Relaxed structures: SnSiGe2

In SnSiGe2, every Sn atom was replaced by Zr or Pb. Each began in the structure of SnSiGe2, and the atoms and the lattice relaxed within its symmetry.

ZrSiGe2 (P3m1), unstable to distortion according to a learned potential, relaxed in PBEsol (Quantum ESPRESSO):
{"group": "P3m1", "cell": {"a": 4.031, "c": 14.104}, "sites": [["Ge", "1a", 0, 0, 0.087], ["Ge", "1a", 0, 0, 0.5839], ["Ge", "1a", 0, 0, 0.9075], ["Ge", "1b", "1/3", "2/3", 0.1434], ["Si", "1a", 0, 0, 0.4168], ["Si", "1c", "2/3", "1/3", 0.8579], ["Zr", "1b", "1/3", "2/3", 0.3338], ["Zr", "1c", "2/3", "1/3", 0.6696]]}
